Orthorhombic CaLaPd2Si4 from first principles

CaLaPd2Si4 was built from CaLaNi2Si4 (Amm2) by replacing Ni by Pd.

Method
The DFT code relaxed the cell in r2SCAN, with the DFT code's soft PAW datasets, plane waves to 500 eV, Gaussian smearing of 0.1 eV. A copy was also relaxed with the hybrid HSE06 and PBEsol.

Computing times, on virtual CPUs of a shared AMD EPYC server
Method | k-points | One run
r2SCAN | 9×8×8 | 2.3 min on 1 CPU
PBEsol | 9×8×8 | 87 s on 1 CPU
r2SCAN+rVV10 | 9×8×8 | 91 s on 1 CPU
HSE06 | 7×7×7 | 68 s on 6 CPUs
HSE12 | 7×7×7 | 82 s on 6 CPUs
One run is the wall time to compute the 8-atom cell from scratch, at fixed geometry with those k-points, plus any analysis of its bands, orbitals and charges, which differs between methods.

HSE06 tends to make a metal's bands too wide and its moments too large, so a GGA is often nearer to measurement. The density of states is a broadened average over interpolated bands, and can be 20% or more from the value at the Fermi level itself.

Structure
The crystal is orthorhombic (Amm2). Its primitive cell in fractional coordinates:
a, b, c = 4.127, 4.295, 8.927 Å; α, β, γ = 103.92°, 90°, 90°
Si 0 0.3564 0.7129
Si 0 0.6424 0.2848
Si 0.5 0.569 0.138
Si 0.5 0.8592 0.7184
Ca 0 0.0021 0.0043
Pd 0 0.7842 0.5683
Pd 0.5 0.4291 0.8583
La 0.5 0.2115 0.423

Stability
At 0 K, PBEsol finds no imaginary vibration at the zone centre.

Properties
Property | Method and value
Formation energy (eV/atom) | r2SCAN gives −0.769, HSE06 gives −0.808, PBEsol gives −0.802
Volume per atom (Å³) | r2SCAN gives 19.19, HSE06 gives 19.07, PBEsol gives 18.73
Bulk modulus (GPa) | r2SCAN gives 102, PBEsol gives 106
Density of states at E_F (states/eV per atom) | r2SCAN gives 0.39, HSE06 gives 0.30, PBEsol gives 0.42
Shear modulus (GPa) | r2SCAN gives 46, PBEsol gives 46
Debye temperature from elasticity (K) | r2SCAN gives 360, PBEsol gives 361

It has no band gap in r2SCAN, and the states at the Fermi level are mainly Si p and La d. It has none in HSE06 or HSE12 either.